Tetragonal PbSn2ZnTe4 from first principles

The starting structure is that of PbTe (Fm-3m), with 1/2 of the Pb replaced by Sn and 1/4 of the Pb replaced by Zn in one ordered arrangement.

How was it computed?
VASP relaxed the cell in r2SCAN, with PBE PAW potentials (Zn, Sn_d, Te, Pb_d), a 450 eV cutoff, Gaussian smearing of 0.1 eV. A copy was also relaxed with PBEsol (VASP) and the machine-learned potential PET-OMAD-S.

Computing times, on virtual CPUs of a shared AMD EPYC server
Method | k-points | One run
r2SCAN (VASP) | 9×9×3 | not given
r2SCAN (GPAW) | 9×9×3 | 2.6 min on 8 CPUs
PBEsol (VASP) | 9×9×3 | not given
MS-B86bl (VASP) | 9×9×3 | not given
HSE06 (VASP) | 10×10×4 | not given
PET-OMAD-S | n/a | under 1 s on 1 CPU
One run is the wall time to compute the 8-atom cell from scratch, at fixed geometry with those k-points, plus any analysis of its bands, orbitals and charges, which differs between methods. HSE06 (VASP) takes its exact exchange from every second k-point along each axis.

A machine-learned potential finds that this structure, once disturbed, distorts and gains at least 60 meV per atom. The density of states is a broadened average over interpolated bands, and can be 20% or more from the value at the Fermi level itself.

Where are the atoms?
The crystal is tetragonal (P4mm). Its primitive cell in fractional coordinates:
a, b, c = 4.454, 4.454, 12.622 Å; α, β, γ = 90°, 90°, 90°
Zn 0 0 0.2599
Sn 0 0 0.7632
Sn 0.5 0.5 0.0082
Te 0 0 0.0069
Te 0.5 0.5 0.2415
Te 0 0 0.4746
Te 0.5 0.5 0.7498
Pb 0.5 0.5 0.4959

What does the calculation predict?
Property | r2SCAN | PBEsol | PET-OMAD-S
Formation energy (eV/atom) | −0.262 | −0.221 | −0.236
Volume per atom (Å³) | 31.30 | 29.79 | 29.72
Density of states at E_F (states/eV per atom) | 0.14 | 0.23 | n/a

It has no band gap in r2SCAN. It has none in HSE06 either.

What is known of its stability?
At 0 K, PET-OMAD-S finds it unstable, with imaginary vibration at the zone centre (down to 77i cm⁻¹).